Relaxed structures: KCNS

The amount of Ca in KCNS was varied, by putting it in place of one K atom in cells of 32 and 16 atoms. In each cell the atoms and the lattice relaxed.

Ca substituting for K in KCNS (Pbcm), 12.5% Ca, relaxed in r2SCAN (VASP):
32
Lattice="-6.6169 6.5537 0.0403 6.6169 6.5537 0.0403 0 -6.6019 -7.4763" pbc="T T T"
K -1.25 4.831 -7.399
N -0.68 -3.865 -5.645
N 0.716 -0.543 -5.597
S -2.591 0.669 -5.577
C 5.146 1.803 -5.56
S 2.679 4.014 -5.608
C 1.575 -1.364 -5.546
S 4.059 0.594 -5.515
C -1.618 1.949 -5.363
S -3.89 4.045 -5.445
C 1.45 5.043 -5.374
N -0.917 2.902 -5.188
N 0.502 5.751 -5.195
K -1.254 -1.663 -3.728
K 1.345 1.654 -3.715
Ca -1.307 4.891 -3.688
K 1.345 8.129 -3.661
N 0.502 4.031 -2.181
N -0.917 6.88 -2.188
C 1.45 4.739 -2.001
C -1.618 7.834 -2.013
C -1.471 1.425 -1.856
S -2.558 2.634 -1.901
C -5.042 4.592 -1.87
S -3.89 5.738 -1.93
N -0.68 0.54 -1.811
S 4.026 2.559 -1.839
S 2.679 5.768 -1.767
N 0.716 10.325 -1.778
K 1.389 1.638 0.01
K -1.25 4.951 0.024
K 1.353 8.192 0.05

Ca substituting for K in KCNS (Pbcm), 12.5% Ca, relaxed in PBEsol (VASP):
32
Lattice="-6.5779 6.4719 0.0481 6.5779 6.4719 0.0481 0 -6.5284 -7.4771" pbc="T T T"
K -1.242 4.744 -7.372
N -0.671 -3.812 -5.657
N 0.705 -0.525 -5.61
S -2.618 0.617 -5.564
C 5.114 1.768 -5.553
S 2.697 3.947 -5.589
C 1.578 -1.341 -5.544
S 4.03 0.551 -5.495
S -3.84 3.991 -5.415
C 1.45 4.958 -5.352
C -1.653 1.905 -5.342
N -0.942 2.855 -5.154
N 0.492 5.66 -5.168
K -1.227 -1.646 -3.727
K 1.329 1.632 -3.71
Ca -1.301 4.826 -3.678
K 1.329 8.02 -3.647
N 0.492 3.992 -2.189
N -0.942 6.797 -2.203
C 1.45 4.694 -2.005
C -1.653 7.746 -2.015
C -1.464 1.411 -1.852
S -2.548 2.628 -1.91
C -5 4.52 -1.861
S -3.84 5.66 -1.942
N -0.671 0.519 -1.796
S 3.96 2.563 -1.841
S 2.697 5.704 -1.768
N 0.705 10.177 -1.747
K 1.39 1.618 0.012
K -1.242 4.907 0.015
K 1.438 8.09 0.06

Ca substituting for K in KCNS (Pbcm), 25% Ca, relaxed in r2SCAN (VASP):
16
Lattice="0 -6.4422 -0.1273 -6.547 0 0 0 -0.1523 -7.3276" pbc="T T T"
S -2.505 -5.936 -5.569
S -3.809 -2.524 -5.482
C -1.547 -4.636 -5.382
C -5.052 -1.491 -5.351
N -0.863 -3.666 -5.22
N -6.014 -0.782 -5.243
K -5.187 -4.908 -3.759
Ca -1.243 -1.687 -3.696
N -0.863 -6.15 -2.299
C -1.547 -5.18 -2.136
N -6.014 -2.592 -2.148
C -5.052 -1.882 -2.04
S -2.505 -3.879 -1.95
S -3.809 -0.849 -1.909
K -5.156 -4.832 -0.095
K -1.21 -1.611 -0.032

Ca substituting for K in KCNS (Pbcm), 25% Ca, relaxed in PBEsol (VASP):
16
Lattice="0 -6.366 -0.1472 -6.5136 0 0 0 -0.1738 -7.2999" pbc="T T T"
S -2.511 -5.922 -5.554
S -3.758 -2.513 -5.45
C -1.571 -4.604 -5.364
C -5.018 -1.494 -5.329
N -0.885 -3.629 -5.191
N -5.989 -0.785 -5.226
K -5.178 -4.861 -3.76
Ca -1.225 -1.678 -3.687
N -0.885 -6.093 -2.329
C -1.571 -5.119 -2.157
N -5.989 -2.572 -2.147
S -2.511 -3.801 -1.967
C -5.018 -1.863 -2.045
S -3.758 -0.844 -1.923
K -5.046 -4.774 -0.11
K -1.197 -1.591 -0.037
